Relaxed structures: AuAl2

Biaxial strain was applied to AuAl2 in the (110) plane. Positive strain is tensile. The atoms and the rest of the lattice relaxed, so that the only stress is the imposed one.

AuAl2 (Fm-3m), -0.8% biaxial strain in the (110) plane, relaxed in PBEsol:
{"group": "Immm", "cell": {"a": 4.211, "b": 4.282, "c": 5.955}, "sites": [["Al", "4j", 0, 0.5, 0.2471], ["Au", "2a", 0, 0, 0]]}

AuAl2 (Fm-3m), +0.8% biaxial strain in the (110) plane, relaxed in PBEsol:
{"group": "Immm", "cell": {"a": 4.207, "b": 4.279, "c": 6.051}, "sites": [["Al", "4j", 0, 0.5, 0.247], ["Au", "2a", 0, 0, 0]]}

AuAl2 (Fm-3m), +1.6% biaxial strain in the (110) plane, relaxed in PBEsol:
{"group": "Immm", "cell": {"a": 4.175, "b": 4.313, "c": 6.099}, "sites": [["Al", "4j", 0, 0.5, 0.2444], ["Au", "2a", 0, 0, 0]]}

AuAl2 (Fm-3m), +1.6% biaxial strain in the (110) plane, relaxed in r2SCAN:
{"group": "Immm", "cell": {"a": 4.182, "b": 4.318, "c": 6.106}, "sites": [["Al", "4j", 0, 0.5, 0.2446], ["Au", "2a", 0, 0, 0]]}

AuAl2 (Fm-3m), +1.6% biaxial strain in the (110) plane, other dimensions held, relaxed in PBEsol:
{"group": "Immm", "cell": {"a": 4.245, "b": 4.313, "c": 6.099}, "sites": [["Al", "4j", 0, 0.5, 0.2472], ["Au", "2a", 0, 0, 0]]}
